Computed properties of Pt3Hg3Ga2 (Pm)

Pt3Hg3Ga2 was modelled from Pt3Hg3In2 (Pm; itself made from Au3In by substitution) by replacing In by Ga.

Structure relaxed by PBE in the program VASP. Relaxed separately: the machine-learned potential PET-OMat-S.

Computing times, on virtual CPUs of a shared server
Method | k-points | One run
PBE (VASP) | 7×9×5 | 3.6 min on 2 CPUs
PET-OMat-S | n/a | under 1 s on 1 CPU
One run is the wall time to compute the 8-atom cell from scratch, at fixed geometry with those k-points, plus any analysis of its bands, orbitals and charges, which differs between methods.

The cell's proportions changed by 22% as it relaxed. A machine-learned potential finds that this structure, once disturbed, distorts and gains at least 21 meV per atom. The density of states is a broadened average over interpolated bands, and can be 20% or more from the value at the Fermi level itself.

Formation energy (eV/atom): PBE gives −0.178, PET-OMat-S gives −0.184
Volume per atom (Å³): PBE gives 20.96, PET-OMat-S gives 20.90
Density of states at E_F (states/eV per atom): PBE gives 0.37

It has no band gap in PBE.

At 0 K, PET-OMat-S finds almost no stiffness against one strain.

The crystal is monoclinic (Pm). Its primitive cell in JSON:
{"lattice_angstrom": [[5.0773, 0.0, -0.3208], [0.0, 4.024, 0.0], [-0.3771, 0.0, 8.2296]], "species": ["Ga", "Ga", "Pt", "Pt", "Pt", "Hg", "Hg", "Hg"], "fractional": [[0.7194, 0.5, 0.6793], [0.4091, 0.0, 0.8765], [0.6459, 0.5, 0.0087], [0.9139, 0.0, 0.8479], [0.2248, 0.5, 0.7053], [0.2255, 0.0, 0.4599], [0.6937, 0.0, 0.2663], [0.1678, 0.5, 0.1562]]}